Relaxed structures: SnO2

Films of SnO2 with (001) faces were cut to different thicknesses. Each has the bulk's composition, and bare surfaces. The in-plane lattice was held at the bulk's, and all atoms relaxed.

The (001) surface of SnO2 (Pa-3), 5.1 Å film, relaxed in PBEsol (Quantum ESPRESSO):
12
Lattice="5.1133 0 0 0 5.1133 0 0 0 17.2038" pbc="T T F"
O 4.31 0.912 6.503
O 3.36 3.469 6.503
Sn 2.795 0.003 7.43
Sn 4.875 2.56 7.43
O 1.633 1.641 7.994
O 0.924 4.198 7.994
O 4.189 1.641 9.21
O 3.481 4.198 9.21
Sn 0.238 0.003 9.774
Sn 2.318 2.56 9.774
O 1.753 0.912 10.701
O 0.803 3.469 10.701

The (001) surface of SnO2 (Pa-3), 7.7 Å film, relaxed in PBEsol (Quantum ESPRESSO):
18
Lattice="5.1133 0 0 0 5.1133 0 0 0 19.7625" pbc="T T F"
O 4.309 1.056 6.461
O 3.361 3.613 6.461
Sn 2.749 0.139 7.378
Sn 4.921 2.695 7.378
O 1.71 1.803 8.05
O 0.846 4.359 8.05
O 4.266 1.738 9.131
O 3.403 4.295 9.131
Sn 0 0 9.881
Sn 2.557 2.557 9.881
O 1.71 0.818 10.632
O 0.847 3.375 10.632
O 4.267 0.754 11.712
O 3.403 3.311 11.712
Sn 0.192 2.418 12.384
Sn 2.364 4.975 12.384
O 1.752 1.5 13.302
O 0.804 4.057 13.302

The (001) surface of SnO2 (Pa-3), 10.2 Å film, relaxed in PBEsol (Quantum ESPRESSO):
24
Lattice="5.1133 0 0 0 5.1133 0 0 0 22.3212" pbc="T T F"
O 4.314 1.006 6.45
O 3.355 3.563 6.45
Sn 2.781 0.088 7.398
Sn 4.889 2.645 7.398
O 1.669 1.714 8.074
O 0.888 4.27 8.074
O 4.21 1.632 9.103
O 3.46 4.188 9.103
Sn 2.494 2.512 9.864
Sn 0.063 5.068 9.864
O 1.799 0.719 10.661
O 0.757 3.276 10.661
O 4.356 0.719 11.66
O 3.314 3.276 11.66
Sn 5.05 2.512 12.457
Sn 2.62 5.068 12.457
O 1.653 1.632 13.218
O 0.903 4.188 13.218
O 4.226 1.714 14.247
O 3.444 4.27 14.247
Sn 0.224 0.088 14.923
Sn 2.332 2.645 14.923
O 1.758 1.006 15.871
O 0.799 3.563 15.871
